Relaxed structures: RbKHgTe

In RbKHgTe, every Hg atom was replaced by Zn or Cd. Each began in the structure of RbKHgTe, and the atoms and the lattice relaxed within its symmetry.

RbKHgTe (F-43m), relaxed in PBEsol (Quantum ESPRESSO):
{"group": "F-43m", "cell": {"a": 8.315}, "sites": [["Hg", "4c", 0.25, 0.25, 0.25], ["K", "4b", 0, 0, 0.5], ["Rb", "4a", 0, 0, 0], ["Te", "4d", 0.25, 0.25, 0.75]]}

RbKHgTe (F-43m), relaxed in LDA (GPAW):
{"group": "F-43m", "cell": {"a": 8.127}, "sites": [["Hg", "4c", 0.25, 0.25, 0.25], ["K", "4b", 0, 0, 0.5], ["Rb", "4a", 0, 0, 0], ["Te", "4d", 0.25, 0.25, 0.75]]}

RbKHgTe (F-43m), relaxed in optB88-vdW (SIESTA):
{"group": "F-43m", "cell": {"a": 8.377}, "sites": [["Hg", "4c", 0.25, 0.25, 0.25], ["K", "4b", 0, 0, 0.5], ["Rb", "4a", 0, 0, 0], ["Te", "4d", 0.25, 0.25, 0.75]]}

RbKZnTe (F-43m), relaxed in r2SCAN (GPAW):
{"group": "F-43m", "cell": {"a": 8.432}, "sites": [["K", "4b", 0, 0, 0.5], ["Rb", "4a", 0, 0, 0], ["Te", "4d", 0.25, 0.25, 0.75], ["Zn", "4c", 0.25, 0.25, 0.25]]}

RbKZnTe (F-43m), relaxed in HSE06 (VASP):
{"group": "F-43m", "cell": {"a": 8.49}, "sites": [["K", "4b", 0, 0, 0.5], ["Rb", "4a", 0, 0, 0], ["Te", "4d", 0.25, 0.25, 0.75], ["Zn", "4c", 0.25, 0.25, 0.25]]}

RbKZnTe (F-43m), relaxed in optB88-vdW (SIESTA):
{"group": "F-43m", "cell": {"a": 8.376}, "sites": [["K", "4b", 0, 0, 0.5], ["Rb", "4a", 0, 0, 0], ["Te", "4d", 0.25, 0.25, 0.75], ["Zn", "4c", 0.25, 0.25, 0.25]]}

RbKCdTe (F-43m), relaxed in LDA (GPAW):
{"group": "F-43m", "cell": {"a": 8.174}, "sites": [["Cd", "4c", 0.25, 0.25, 0.25], ["K", "4b", 0, 0, 0.5], ["Rb", "4a", 0, 0, 0], ["Te", "4d", 0.25, 0.25, 0.75]]}

RbKCdTe (F-43m), relaxed in r2SCAN (GPAW):
{"group": "F-43m", "cell": {"a": 8.515}, "sites": [["Cd", "4c", 0.25, 0.25, 0.25], ["K", "4b", 0, 0, 0.5], ["Rb", "4a", 0, 0, 0], ["Te", "4d", 0.25, 0.25, 0.75]]}

RbKCdTe (F-43m), relaxed in HSE06 (VASP):
{"group": "F-43m", "cell": {"a": 8.588}, "sites": [["Cd", "4c", 0.25, 0.25, 0.25], ["K", "4b", 0, 0, 0.5], ["Rb", "4a", 0, 0, 0], ["Te", "4d", 0.25, 0.25, 0.75]]}

RbKCdTe (F-43m), relaxed in optB88-vdW (SIESTA):
{"group": "F-43m", "cell": {"a": 8.449}, "sites": [["Cd", "4c", 0.25, 0.25, 0.25], ["K", "4b", 0, 0, 0.5], ["Rb", "4a", 0, 0, 0], ["Te", "4d", 0.25, 0.25, 0.75]]}

RbKZnTe (F-43m), held on the lattice of RbKHgTe, relaxed in PBEsol (Quantum ESPRESSO):
{"group": "F-43m", "cell": {"a": 8.315}, "sites": [["K", "4b", 0, 0, 0.5], ["Rb", "4a", 0, 0, 0], ["Te", "4d", 0.25, 0.25, 0.75], ["Zn", "4c", 0.25, 0.25, 0.25]]}

RbKZnTe (F-43m), held on the lattice of RbKHgTe, relaxed in r2SCAN (GPAW):
{"group": "F-43m", "cell": {"a": 8.468}, "sites": [["K", "4b", 0, 0, 0.5], ["Rb", "4a", 0, 0, 0], ["Te", "4d", 0.25, 0.25, 0.75], ["Zn", "4c", 0.25, 0.25, 0.25]]}

RbKZnTe (F-43m), held on the lattice of RbKHgTe, relaxed in HSE06 (VASP):
{"group": "F-43m", "cell": {"a": 8.55}, "sites": [["K", "4b", 0, 0, 0.5], ["Rb", "4a", 0, 0, 0], ["Te", "4d", 0.25, 0.25, 0.75], ["Zn", "4c", 0.25, 0.25, 0.25]]}

RbKZnTe (F-43m), held on the lattice of RbKHgTe, relaxed in optB88-vdW (SIESTA):
{"group": "F-43m", "cell": {"a": 8.377}, "sites": [["K", "4b", 0, 0, 0.5], ["Rb", "4a", 0, 0, 0], ["Te", "4d", 0.25, 0.25, 0.75], ["Zn", "4c", 0.25, 0.25, 0.25]]}
